Relaxed structures: SrS

In SrS, every S atom was replaced by Se or Te. Each began in the structure of SrS, and the atoms and the lattice relaxed within its symmetry.

SrS (Fm-3m), relaxed in TPSS (VASP):
{"group": "Fm-3m", "cell": {"a": 6.054}, "sites": [["S", "4b", 0, 0, 0.5], ["Sr", "4a", 0, 0, 0]]}

SrSe (Fm-3m), relaxed in TPSS (VASP):
{"group": "Fm-3m", "cell": {"a": 6.29}, "sites": [["Se", "4b", 0, 0, 0.5], ["Sr", "4a", 0, 0, 0]]}

SrSe (Fm-3m), held on the lattice of SrS, relaxed in LDA (VASP):
{"group": "Fm-3m", "cell": {"a": 5.915}, "sites": [["Se", "4b", 0, 0, 0.5], ["Sr", "4a", 0, 0, 0]]}

SrSe (Fm-3m), held on the lattice of SrS, relaxed in TPSS (VASP):
{"group": "Fm-3m", "cell": {"a": 6.054}, "sites": [["Se", "4b", 0, 0, 0.5], ["Sr", "4a", 0, 0, 0]]}
